CsKSn2P2 (P3m1)

CsKSn2P2 was built from KSnAs (P63mc) by replacing As by P, then making a 1 + 1 superlattice of K and Cs (0001) planes.

The geometry is from r2SCAN (VASP, 450 eV cutoff) under symmetry constraints. Single-point runs followed with G0W0@PBE (ABINIT). Values from PBEsol (Quantum ESPRESSO) and the machine-learned potential PET-OMAD-S follow a separate relaxation.

Computing times, on virtual CPUs of a shared Intel Xeon server
Method | k-points | One run
r2SCAN (VASP) | 7×7×2 | not given
r2SCAN (GPAW) | 7×7×2 | 2.3 min on 6 CPUs
PBEsol (Quantum ESPRESSO) | 7×7×2 | not given
LAK (VASP) | 7×7×2 | not given
HSE06 (PySCF) | 4×4×1 | not given
G0W0@PBE (ABINIT) | 3×3×1 | not given
PET-OMAD-S | n/a | under 1 s on 1 CPU
One run is the wall time to compute the 6-atom cell from scratch, at fixed geometry with those k-points, plus any analysis of its bands, orbitals and charges, which differs between methods.

The G0W0@PBE gap is rough, as its k-mesh is coarse. The formation energy's elemental references include orthorhombic P.

data_CsKSn2P2
_symmetry_space_group_name_H-M 'P3m1'
_symmetry_Int_Tables_number 156
_cell_length_a 4.05
_cell_length_b 4.05
_cell_length_c 13.381
_cell_angle_alpha 90
_cell_angle_beta 90
_cell_angle_gamma 120
loop_
_atom_site_label
_atom_site_fract_x
_atom_site_fract_y
_atom_site_fract_z
Cs1 0.6667 0.3333 0.0016
K1 0.3333 0.6667 0.5022
P1 0.6667 0.3333 0.3365
P2 0.3333 0.6667 0.8097
Sn1 0 0 0.7167
Sn2 0 0 0.2431

At 0 K, PET-OMAD-S finds no imaginary vibration in a supercell of 24 atoms.

Property | r2SCAN | G0W0@PBE | PBEsol | PET-OMAD-S
Band gap (eV) | 0.98 | 1.08 | 0.67 | n/a
Formation energy (eV/atom) | −0.428 | n/a | −0.361 | −0.360
Volume per atom (Å³) | 31.69 | n/a | 30.65 | 30.57
Bulk modulus (GPa) | n/a | n/a | n/a | 28
Harmonic-mean electron mass (m_e) | 0.155 | n/a | 0.134 | n/a
Harmonic-mean hole mass (m_e) | 0.47 | n/a | 0.35 | n/a

In r2SCAN the gap is direct; the conduction edge is mainly P s, Sn p and Sn s.